Magnetic moments of Mn2TaNbO7 (Cmc21)

The starting structure is that of Pb2Ta2O7 (Cmc21), with Pb replaced by Mn, and the Ta on one of its sites replaced by Nb.

VASP relaxed the atoms and the lattice in PBE+U, with PBE PAW potentials (O, Mn_pv, Nb_pv, Ta_pv), a 520 eV cutoff, Gaussian smearing of 0.05 eV, U = 3.9 eV on Mn d and 6×4×6 k-points along the computed cell's own vectors. r2SCAN was run once at that geometry, with no U, from the same starting spins. The spins are collinear and spin–orbit coupling is left out, so no moment has an orbital part. An atom's moment is the part within a sphere round it, so the atoms' moments needn't add up to the cell's. In a test, such moments on V to Ni lay typically 0.2 to 0.4 μB from measured ordered moments. In a test, a search of spin orders like the one below ended with antiparallel spins for three in four known antiferromagnets, and with parallel ones for seven in eight ferromagnets.

Computing times, on virtual CPUs of a shared Intel Xeon server
Method | k-points | Work | Runs | Total CPU time
PBE+U (VASP) | 6×4×6 | 1 cell of 22 atoms, relaxed | 7 | 8.3 h
r2SCAN (VASP) | 6×4×6 | 1 cell of 22 atoms, fixed geometry | 1 | 2.1 h
A total includes any relaxation, mostly from another method's geometry, and further runs for band edges, spin states, other properties or references, whose cells and meshes can differ.

A machine-learned potential finds that the relaxed structure, once disturbed, distorts and gains about 60 meV per atom or more. The PBE+U formation energy is against the pure elements, each relaxed by the same method but with no U on Mn. It includes the fitted corrections of Wang et al. (2021) that the Materials Project uses: −0.687 eV for each O and −1.668 eV for each Mn. In a test on known compounds, such values lay typically 0.05 eV per atom from measured enthalpies, and over 0.18 in one case of ten. It doesn't show whether the crystal is stable against other compounds.

Net spin moment of the 22-atom cell: PBE+U gives 0.00 μB, r2SCAN gives 0.00 μB
Formation energy: PBE+U gives −2.704 eV/atom
Volume: PBE+U gives 12.82 Å³ per atom

In PBE+U the state given has antiparallel spins that cancel, and a gap at the computed k-points. Its spins started with sizes of 5 μB on Mn. The crystal was first relaxed from a start with parallel spins, and two other patterns of signs were then tried at that geometry. The lower lay 2 meV per atom of Mn below the first state, so it was relaxed in its turn and is the one given. The first had parallel spins, with a net moment of 20.00 μB for this cell. So small a difference leaves the true order open. The relaxation kept the symmetry of the atoms and their starting spins. Any distortions of under 0.02 Å were then averaged out.

The crystal is orthorhombic (Cmc21). Its 22-atom cell in JSON:
{"lattice_angstrom": [[3.7993, 0.0, 0.0], [0.0, 0.0, 5.5282], [1.8997, -13.4326, 0.0]], "species": ["O", "O", "O", "O", "O", "O", "O", "O", "O", "O", "O", "O", "O", "O", "Mn", "Mn", "Mn", "Mn", "Nb", "Nb", "Ta", "Ta"], "fractional": [[0.0877, 0.9098, 0.8245], [0.0206, 0.5566, 0.9587], [0.2017, 0.0221, 0.5967], [0.1177, 0.409, 0.7645], [0.2158, 0.5244, 0.5684], [0.3557, 0.2323, 0.2886], [0.4599, 0.6867, 0.0802], [0.7842, 0.0244, 0.4316], [0.5401, 0.1867, 0.9198], [0.6443, 0.7323, 0.7114], [0.9123, 0.4098, 0.1755], [0.8823, 0.909, 0.2355], [0.9794, 0.0566, 0.0413], [0.7983, 0.5221, 0.4033], [0.2768, 0.7801, 0.4464], [0.448, 0.2716, 0.1041], [0.7232, 0.2801, 0.5536], [0.552, 0.7716, 0.8959], [0.0576, 0.2544, 0.8847], [0.9424, 0.7544, 0.1153], [0.1593, 0.7494, 0.6813], [0.8407, 0.2494, 0.3187]]}

Spin moments in μB, in the same order of atoms:
PBE+U: 0.03 0.00 0.02 0.01 0.02 0.00 −0.02 −0.02 0.02 0.00 −0.03 −0.01 0.00 −0.02 4.65 −4.64 −4.65 4.64 0.02 −0.02 −0.02 0.02
r2SCAN: 0.05 0.01 0.02 0.01 0.02 −0.01 −0.02 −0.02 0.02 0.01 −0.05 −0.01 −0.01 −0.02 4.58 −4.57 −4.58 4.57 0.02 −0.02 −0.02 0.02